Relaxed structures: GaAl2P3

Biaxial strain was applied to GaAl2P3 in the (100) plane. Positive strain is tensile. Indices refer to the conventional cell of the ordered crystal (I-4m2). On the cubic axes of the simpler crystal in which Al and Ga aren't told apart, (100) is of the type {110}. The atoms and the rest of the lattice relaxed, so that the only stress is the imposed one.

GaAl2P3 (I-4m2), relaxed in rSCAN (GPAW):
{"group": "I-4m2", "cell": {"a": 3.873, "c": 16.405}, "sites": [["Al", "4e", 0, 0, 0.3333], ["Ga", "2a", 0, 0, 0], ["P", "2d", 0, 0.5, 0.75], ["P", "4f", 0, 0.5, 0.084]]}

GaAl2P3 (I-4m2), -2% biaxial strain in the (100) plane, relaxed in PBEsol (VASP):
{"group": "Imm2", "cell": {"a": 3.785, "b": 3.915, "c": 16.041}, "sites": [["Al", "2a", 0, 0, 0.3326], ["Al", "2a", 0, 0, 0.6655], ["Ga", "2a", 0, 0, 0.9991], ["P", "2b", 0, 0.5, 0.251], ["P", "2b", 0, 0.5, 0.584], ["P", "2b", 0, 0.5, 0.9178]]}

GaAl2P3 (I-4m2), -2% biaxial strain in the (100) plane, relaxed in LDA (GPAW):
{"group": "Imm2", "cell": {"a": 3.77, "b": 3.901, "c": 15.964}, "sites": [["Al", "2a", 0, 0, 0.3323], ["Al", "2a", 0, 0, 0.6658], ["Ga", "2a", 0, 0, 0.999], ["P", "2b", 0, 0.5, 0.251], ["P", "2b", 0, 0.5, 0.5849], ["P", "2b", 0, 0.5, 0.917]]}

GaAl2P3 (I-4m2), -2% biaxial strain in the (100) plane, relaxed in rSCAN (GPAW):
{"group": "Imm2", "cell": {"a": 3.795, "b": 3.922, "c": 16.077}, "sites": [["Al", "2a", 0, 0, 0.3323], ["Al", "2a", 0, 0, 0.6659], ["Ga", "2a", 0, 0, 0.9991], ["P", "2b", 0, 0.5, 0.2509], ["P", "2b", 0, 0.5, 0.5849], ["P", "2b", 0, 0.5, 0.9168]]}

GaAl2P3 (I-4m2), -1% biaxial strain in the (100) plane, relaxed in PBEsol (VASP):
{"group": "Imm2", "cell": {"a": 3.824, "b": 3.888, "c": 16.204}, "sites": [["Al", "2b", 0, 0.5, 0.3332], ["Al", "2b", 0, 0.5, 0.666], ["Ga", "2b", 0, 0.5, 0.9996], ["P", "2a", 0, 0, 0.2505], ["P", "2a", 0, 0, 0.5835], ["P", "2a", 0, 0, 0.9174]]}

GaAl2P3 (I-4m2), -1% biaxial strain in the (100) plane, relaxed in LDA (GPAW):
{"group": "Imm2", "cell": {"a": 3.808, "b": 3.873, "c": 16.127}, "sites": [["Al", "2a", 0, 0, 0.3329], ["Al", "2a", 0, 0, 0.6663], ["Ga", "2a", 0, 0, 0.9995], ["P", "2b", 0, 0.5, 0.2505], ["P", "2b", 0, 0.5, 0.5843], ["P", "2b", 0, 0.5, 0.9166]]}

GaAl2P3 (I-4m2), -1% biaxial strain in the (100) plane, relaxed in rSCAN (GPAW):
{"group": "Imm2", "cell": {"a": 3.834, "b": 3.896, "c": 16.241}, "sites": [["Al", "2b", 0, 0.5, 0.3328], ["Al", "2b", 0, 0.5, 0.6664], ["Ga", "2b", 0, 0.5, 0.9996], ["P", "2a", 0, 0, 0.2504], ["P", "2a", 0, 0, 0.5844], ["P", "2a", 0, 0, 0.9164]]}

GaAl2P3 (I-4m2), +1% biaxial strain in the (100) plane, relaxed in PBEsol (VASP):
{"group": "Imm2", "cell": {"a": 3.84, "b": 3.901, "c": 16.532}, "sites": [["Al", "2a", 0, 0, 0.3332], ["Al", "2a", 0, 0, 0.666], ["Ga", "2a", 0, 0, 0.9996], ["P", "2b", 0, 0.5, 0.2504], ["P", "2b", 0, 0.5, 0.5834], ["P", "2b", 0, 0.5, 0.9173]]}

GaAl2P3 (I-4m2), +1% biaxial strain in the (100) plane, relaxed in LDA (GPAW):
{"group": "Imm2", "cell": {"a": 3.823, "b": 3.885, "c": 16.453}, "sites": [["Al", "2b", 0, 0.5, 0.333], ["Al", "2b", 0, 0.5, 0.6663], ["Ga", "2b", 0, 0.5, 0.9996], ["P", "2a", 0, 0, 0.2504], ["P", "2a", 0, 0, 0.5841], ["P", "2a", 0, 0, 0.9166]]}

GaAl2P3 (I-4m2), +1% biaxial strain in the (100) plane, relaxed in rSCAN (GPAW):
{"group": "Imm2", "cell": {"a": 3.851, "b": 3.911, "c": 16.569}, "sites": [["Al", "2a", 0, 0, 0.3329], ["Al", "2a", 0, 0, 0.6664], ["Ga", "2a", 0, 0, 0.9996], ["P", "2b", 0, 0.5, 0.2504], ["P", "2b", 0, 0.5, 0.5843], ["P", "2b", 0, 0.5, 0.9164]]}

GaAl2P3 (I-4m2), +2% biaxial strain in the (100) plane, relaxed in PBEsol (VASP):
{"group": "Imm2", "cell": {"a": 3.819, "b": 3.94, "c": 16.695}, "sites": [["Al", "2a", 0, 0, 0.3329], ["Al", "2a", 0, 0, 0.6657], ["Ga", "2a", 0, 0, 0.9993], ["P", "2b", 0, 0.5, 0.2507], ["P", "2b", 0, 0.5, 0.5837], ["P", "2b", 0, 0.5, 0.9177]]}

GaAl2P3 (I-4m2), +2% biaxial strain in the (100) plane, relaxed in LDA (GPAW):
{"group": "Imm2", "cell": {"a": 3.801, "b": 3.924, "c": 16.616}, "sites": [["Al", "2b", 0, 0.5, 0.3327], ["Al", "2b", 0, 0.5, 0.6659], ["Ga", "2b", 0, 0.5, 0.9993], ["P", "2a", 0, 0, 0.2508], ["P", "2a", 0, 0, 0.5844], ["P", "2a", 0, 0, 0.917]]}

GaAl2P3 (I-4m2), +2% biaxial strain in the (100) plane, relaxed in rSCAN (GPAW):
{"group": "Imm2", "cell": {"a": 3.831, "b": 3.95, "c": 16.733}, "sites": [["Al", "2b", 0, 0.5, 0.3327], ["Al", "2b", 0, 0.5, 0.6661], ["Ga", "2b", 0, 0.5, 0.9993], ["P", "2a", 0, 0, 0.2507], ["P", "2a", 0, 0, 0.5845], ["P", "2a", 0, 0, 0.9167]]}

GaAl2P3 (I-4m2), +2% biaxial strain in the (100) plane, other dimensions held, relaxed in PBEsol (VASP):
{"group": "Imm2", "cell": {"a": 3.862, "b": 3.94, "c": 16.695}, "sites": [["Al", "2a", 0, 0, 0.3332], ["Al", "2a", 0, 0, 0.666], ["Ga", "2a", 0, 0, 0.9996], ["P", "2b", 0, 0.5, 0.2505], ["P", "2b", 0, 0.5, 0.5835], ["P", "2b", 0, 0.5, 0.9173]]}

GaAl2P3 (I-4m2), +2% biaxial strain in the (100) plane, other dimensions held, relaxed in LDA (GPAW):
{"group": "Imm2", "cell": {"a": 3.847, "b": 3.924, "c": 16.616}, "sites": [["Al", "2a", 0, 0, 0.3329], ["Al", "2a", 0, 0, 0.6662], ["Ga", "2a", 0, 0, 0.9996], ["P", "2b", 0, 0.5, 0.2505], ["P", "2b", 0, 0.5, 0.5842], ["P", "2b", 0, 0.5, 0.9167]]}

GaAl2P3 (I-4m2), +2% biaxial strain in the (100) plane, other dimensions held, relaxed in rSCAN (GPAW):
{"group": "Imm2", "cell": {"a": 3.873, "b": 3.95, "c": 16.733}, "sites": [["Al", "2a", 0, 0, 0.3329], ["Al", "2a", 0, 0, 0.6663], ["Ga", "2a", 0, 0, 0.9996], ["P", "2b", 0, 0.5, 0.2504], ["P", "2b", 0, 0.5, 0.5843], ["P", "2b", 0, 0.5, 0.9165]]}
